Relaxed structures: ZrTiSn2S8

In ZrTiSn2S8, one Sn atom in 6 (site 2 of 2) was replaced by Ga or In. All runs used one cell of 36 atoms, in which the atoms and the lattice relaxed.

Ga substituting for Sn (site 2 of 2) in ZrTiSn2S8 (P3m1), 1 in 6, spin-polarized, relaxed in PBE+D3(BJ) (VASP):
{"group": "P31m", "cell": {"a": 6.188, "c": 22.566}, "sites": [["Ga", "1a", 0, 0, 0.4976], ["S", "3c", 0, 0.3218, 0.5629], ["S", "3c", 0, 0.3331, 0.8212], ["S", "3c", 0, 0.3334, 0.0607], ["S", "3c", 0, 0.3335, 0.3124], ["S", "3c", 0, 0.6662, 0.6873], ["S", "3c", 0, 0.6667, 0.9423], ["S", "3c", 0, 0.6668, 0.1803], ["S", "3c", 0, 0.6777, 0.4331], ["Sn", "1a", 0, 0, 0.7538], ["Sn", "2b", "1/3", "2/3", 0.4979], ["Sn", "2b", "1/3", "2/3", 0.754], ["Ti", "1a", 0, 0, 0.0015], ["Ti", "2b", "1/3", "2/3", 0.0014], ["Zr", "1a", 0, 0, 0.2467], ["Zr", "2b", "1/3", "2/3", 0.2467]]}

In substituting for Sn (site 2 of 2) in ZrTiSn2S8 (P3m1), 1 in 6, spin-polarized, relaxed in PBE+D3(BJ) (VASP):
{"group": "P31m", "cell": {"a": 6.221, "c": 22.687}, "sites": [["In", "1a", 0, 0, 0.502], ["S", "3c", 0, 0.3323, 0.3102], ["S", "3c", 0, 0.3331, 0.8208], ["S", "3c", 0, 0.3333, 0.057], ["S", "3c", 0, 0.339, 0.5691], ["S", "3c", 0, 0.66, 0.4351], ["S", "3c", 0, 0.6658, 0.1775], ["S", "3c", 0, 0.6665, 0.6902], ["S", "3c", 0, 0.6666, 0.94], ["Sn", "1a", 0, 0, 0.2438], ["Sn", "2b", "1/3", "2/3", 0.2444], ["Sn", "2b", "1/3", "2/3", 0.5024], ["Ti", "1a", 0, 0, 0.9985], ["Ti", "2b", "1/3", "2/3", 0.9986], ["Zr", "1a", 0, 0, 0.755], ["Zr", "2b", "1/3", "2/3", 0.7552]]}
